Relaxed structures: GeSi2N4

One point defect at a time was put into GeSi2N4: Si vacancy (site 2 of 4); Ge vacancy (site 2 of 2); Si-on-Ge antisite (site 2 of 2). The perfect cell has 28 atoms. Its lattice was held, and the atoms relaxed.

A neutral Ge vacancy (site 2 of 2) in GeSi2N4 (Pm), 28-atom cell, spin-polarized, relaxed in PBE (VASP):
27
Lattice="0 -5.9691 0 7.8384 0 -0.017 3.9045 2.9845 6.7352" pbc="T T T"
N 5.44 -2.986 0.195
N 5.44 0.002 0.195
Si 5.43 -4.477 1.149
Si 5.4 -1.492 1.134
Ge 2.25 -1.492 1.509
Ge 2.289 -4.477 1.621
N 1.327 -2.977 2.018
N 1.327 -0.007 2.018
N 4.029 -4.477 2.162
N 6.814 -4.477 2.222
N 3.982 -1.492 2.178
N 6.782 -1.492 2.22
Si 7.588 -2.98 2.735
Si 7.588 -0.005 2.735
Ge 4.087 -1.492 4.029
N 7.814 -2.963 4.463
N 7.814 -0.022 4.463
N 10.096 1.492 4.636
N 4.952 -2.935 4.687
N 10.202 -1.492 4.69
N 4.952 -0.049 4.687
Si 9.434 -2.989 5.165
Si 9.434 0.005 5.165
Si 6.438 -2.992 5.518
Si 6.438 0.008 5.518
N 6.499 1.492 6.437
N 6.413 -1.492 6.471

A neutral Si-on-Ge antisite (site 2 of 2) in GeSi2N4 (Pm), 28-atom cell, relaxed in PBE (VASP):
28
Lattice="0 -5.9691 0 7.8384 0 -0.017 3.9045 2.9845 6.7352" pbc="T T T"
N 5.392 -2.986 0.201
N 5.392 0.002 0.201
Si 5.356 -4.477 1.177
Si 5.363 -1.492 1.156
Ge 2.265 -4.477 1.546
Ge 2.25 -1.492 1.534
N 1.314 -2.985 2.015
N 1.314 0.001 2.015
N 6.77 -4.477 2.228
N 3.969 -1.492 2.195
N 6.759 -1.492 2.242
N 3.977 -4.477 2.278
Si 7.577 -2.987 2.737
Si 7.577 0.002 2.737
Ge 4.144 -1.492 4.028
Si 4.126 1.492 4.031
N 7.835 -2.992 4.469
N 7.835 0.008 4.469
N 4.981 -3.051 4.559
N 4.981 0.067 4.559
N 10.256 -1.492 4.719
N 10.32 1.492 4.703
Si 9.451 -2.99 5.172
Si 9.451 0.005 5.172
Si 6.439 -2.995 5.519
Si 6.439 0.011 5.519
N 6.418 -1.492 6.432
N 6.449 1.492 6.445
